Pb2Sn2S3Se (P4mm)

The starting structure is that of PbS (Fm-3m), with 1/2 of the Pb replaced by Sn and 1/4 of the S replaced by Se in one ordered arrangement.

We optimised the atoms and lattice with plane-wave HSE06 in our DFT code, keeping the symmetry. We then ran the hybrid HISS+SOC (our DFT code) on the result. For comparison we relaxed it with r2SCAN (our DFT code) and the machine-learned potential PET-OMat-S.

Computing times, on virtual CPUs of a shared Intel Xeon server
Method | k-points | One run
HSE06 (our DFT code) | 7×7×2 | 2.6 min on 2 CPUs
r2SCAN (our DFT code) | 7×7×2 | 88 s on 1 CPU
SCAN (VASP) | 7×7×2 | not given
HISS+SOC (our DFT code) | 4×4×1 | 5.5 min on 2 CPUs
PET-OMat-S | n/a | under 1 s on 1 CPU
One run is the wall time to compute the 8-atom cell from scratch, at fixed geometry with those k-points, plus any analysis of its bands, orbitals and charges, which differs between methods.

The formation energy's elemental references include the S8 molecule. HISS is a doubly range-separated hybrid on PBE, with exact exchange only at middle range.

Tetragonal, P4mm (No. 99), with a = 4.203 Å, c = 12.077 Å
S 1a (0, 0, 0.2590), 1a (0, 0, 0.7626), 1b (1/2, 1/2, 0.0154)
Se 1b (1/2, 1/2, 0.5018)
Sn 1b (1/2, 1/2, 0.2399), 1a (0, 0, 0.4826)
Pb 1a (0, 0, 0.9939), 1b (1/2, 1/2, 0.7447)

Property | Method and value
Band gap (eV) | HSE06 gives 0.35, r2SCAN gives 0.25, HISS+SOC gives 0.25
Formation energy (eV/atom) | HSE06 gives −0.464, r2SCAN gives −0.544, PET-OMat-S gives −0.486
Volume per atom (Å³) | HSE06 gives 26.67, r2SCAN gives 26.71, PET-OMat-S gives 26.96
Highest TO phonon at Γ (cm⁻¹) | PET-OMat-S gives 214

PBEsol in our DFT code disagrees on the band gap, giving 0.00 eV.

The polar vibrations of monochalcogenides of Ge, Sn or Pb are sensitive to the pseudopotential, the basis and, with a narrow gap or none, the k-mesh. Under one functional, two programs can differ on them by tens of cm⁻¹, and even on whether the cell is stable, so a difference between methods needn't come from the functional. At 0 K, PBEsol in our DFT code finds it unstable, with imaginary vibration at the zone centre (down to 40i cm⁻¹).